Relaxed structures: Ga2AlAsSb2

In Ga2AlAsSb2, every Al atom was replaced by B or In. Each began in the structure of Ga2AlAsSb2, and the atoms and the lattice relaxed within its symmetry.

Ga2AlAsSb2 (Imm2), relaxed in PBE (CP2K):
{"group": "Imm2", "cell": {"a": 4.288, "b": 12.873, "c": 6.066}, "sites": [["Al", "2b", 0, 0.5, 0.9756], ["As", "2a", 0, 0, 0.2524], ["Ga", "4d", 0, 0.1587, 0.0118], ["Sb", "4d", 0, 0.3352, 0.2492]]}

Ga2BAsSb2 (Imm2), relaxed in r2SCAN (VASP):
{"group": "Imm2", "cell": {"a": 3.992, "b": 12.102, "c": 5.732}, "sites": [["As", "2a", 0, 0, 0.709], ["B", "2b", 0, 0.5, 0.0143], ["Ga", "4d", 0, 0.1541, 0.9871], ["Sb", "4d", 0, 0.3484, 0.7763]]}

Ga2InAsSb2 (Imm2), relaxed in PBE (CP2K):
{"group": "Imm2", "cell": {"a": 4.401, "b": 13.14, "c": 6.231}, "sites": [["As", "2a", 0, 0, 0.2296], ["Ga", "4d", 0, 0.1588, 0.0097], ["In", "2b", 0, 0.5, 0.9794], ["Sb", "4d", 0, 0.3271, 0.2608]]}
